Relaxed structures: DyPtBi

Biaxial strain was applied to DyPtBi in the (001) plane. Positive strain is tensile. The atoms and the rest of the lattice relaxed, so that the only stress is the imposed one.

DyPtBi (F-43m), +1.2% biaxial strain in the (001) plane, spin-polarized, relaxed in PBEsol (VASP):
{"group": "I-4m2", "cell": {"a": 4.769, "c": 6.592}, "sites": [["Bi", "2a", 0, 0, 0], ["Dy", "2b", 0, 0, 0.5], ["Pt", "2d", 0, 0.5, 0.75]]}

DyPtBi (F-43m), +2.4% biaxial strain in the (001) plane, spin-polarized, relaxed in PBEsol (VASP):
{"group": "I-4m2", "cell": {"a": 4.825, "c": 6.53}, "sites": [["Bi", "2a", 0, 0, 0], ["Dy", "2b", 0, 0, 0.5], ["Pt", "2c", 0, 0.5, 0.25]]}

DyPtBi (F-43m), +3.6% biaxial strain in the (001) plane, spin-polarized, relaxed in PBEsol (VASP):
{"group": "I-4m2", "cell": {"a": 4.882, "c": 6.474}, "sites": [["Bi", "2a", 0, 0, 0], ["Dy", "2b", 0, 0, 0.5], ["Pt", "2c", 0, 0.5, 0.25]]}

DyPtBi (F-43m), +3.6% biaxial strain in the (001) plane, other dimensions held, spin-polarized, relaxed in PBEsol (VASP):
{"group": "I-4m2", "cell": {"a": 4.882, "c": 6.664}, "sites": [["Bi", "2a", 0, 0, 0], ["Dy", "2b", 0, 0, 0.5], ["Pt", "2c", 0, 0.5, 0.25]]}
